Crystal record: TiMoPt4 (F-43m)

This crystal was modelled from TiMoCo4 (F-43m; itself made from NbCo2 by substitution) by replacing Co by Pt.

Method
PBEsol: plane-wave DFT (VASP), gave the structure
PET-OMat-S: machine-learned potential, relaxed for itself
LAK: meta-GGA DFT (VASP), at the PBEsol geometry
PBE: all-electron DFT (FLEUR), at the PBEsol geometry

Computing times, on virtual CPUs of a shared server
Method | k-points | One run
PBEsol (VASP) | 9×9×9 | not given
PBE (FLEUR) | 9×9×9 | 8.6 min on 8 CPUs
LAK (VASP) | 9×9×9 | not given
PET-OMat-S | n/a | under 1 s on 1 CPU
One run is the wall time to compute the 6-atom cell from scratch, at fixed geometry with those k-points, plus any analysis of its bands, orbitals and charges, which differs between methods.

A machine-learned potential finds that this structure, once disturbed, distorts and gains at least 165 meV per atom. The density of states is a broadened average over interpolated bands, and can be 20% or more from the value at the Fermi level itself. Bulk TiMoPt4 was computed with parallel spins. At its relaxed geometry under PBEsol, the lower of two antiparallel starts ends within 15 meV per magnetic atom, so the true order is left open.

Structure
The crystal is cubic (F-43m). Its primitive cell in extended XYZ format, in Å:
6
Lattice="0 3.6307 3.6307 3.6307 0 3.6307 3.6307 3.6307 0" pbc="T T T"
Ti 5.446 5.446 5.446
Pt 4.54 2.721 4.54
Pt 4.54 4.54 2.721
Pt 2.721 4.54 4.54
Pt 2.721 2.721 2.721
Mo 0 0 0

Properties
Formation energy (eV/atom): PBEsol gives −0.134, PET-OMat-S gives −0.154
Spin moment per atom (μB): PBEsol gives 0.22, LAK gives 0.38, PBE gives 0.27
Volume per atom (Å³): PBEsol gives 15.95, PET-OMat-S gives 16.56
Density of states at E_F (states/eV per atom): PBEsol gives 1.05, LAK gives 0.54, PBE gives 0.92

It has no band gap in PBEsol, and the states at the Fermi level are mainly Mo d, Pt d and Ti d.

Stability
At 0 K, PET-OMat-S finds it unstable, with imaginary vibration at the zone centre (down to 85i cm⁻¹).